Cubic TiRuCoNi from first principles

The starting structure is that of TiRu2Al (Fm-3m), with Al replaced by Co and half of the Ru replaced by Ni in one ordered arrangement.

How was it computed?
The geometry is from PBEsol (Quantum ESPRESSO, 50 Ry cutoff) under symmetry constraints. Single-point runs followed with r2SCAN (VASP). Values from the machine-learned potential PET-OMat-S and PBE+rVV10L (VASP) follow a separate relaxation.

Computing times, on virtual CPUs of a shared server
Method | k-points | One run
PBEsol (Quantum ESPRESSO) | 11×11×11 | 78 s on 6 CPUs
PBE+rVV10L (VASP) | 11×11×11 | not given
r2SCAN (VASP) | 11×11×11 | not given
PET-OMat-S | n/a | under 1 s on 1 CPU
One run is the wall time to compute the 4-atom cell from scratch, at fixed geometry with those k-points, plus any analysis of its bands, orbitals and charges, which differs between methods.

A machine-learned potential finds that this structure, once disturbed, distorts and gains at least 96 meV per atom. The density of states is a broadened average over interpolated bands, and can be 20% or more from the value at the Fermi level itself. The Fermi velocity is from interpolated bands, which at times puts it 10 to 20% too low. Bulk TiRuCoNi was computed with parallel spins. At its relaxed geometry under PBEsol, one antiparallel start ends about 60 meV per magnetic atom higher, and no other order was tried.

What does the calculation predict?
Property | PBEsol | PET-OMat-S | r2SCAN | PBE+rVV10L
Formation energy (eV/atom) | −0.156 | −0.153 | n/a | −0.169
Spin moment per atom (μB) | 0.67 | n/a | 0.70 | 0.67
Volume per atom (Å³) | 12.46 | 12.89 | n/a | 12.83
Density of states at E_F (states/eV per atom) | 0.84 | n/a | 0.40 | 0.84
Mean Fermi velocity (10⁵ m/s) | 1.6 | n/a | 2.2 | 1.6

It has no band gap in PBEsol.

What is known of its stability?
At 0 K, PET-OMat-S finds almost no stiffness against one strain.

Where are the atoms?
The crystal is cubic (F-43m). Its primitive cell in fractional coordinates:
a, b, c = 4.13, 4.13, 4.13 Å; α, β, γ = 60°, 60°, 60°
Ti 0.5 0.5 0.5
Co 0 0 0
Ni 0.25 0.25 0.25
Ru 0.75 0.75 0.75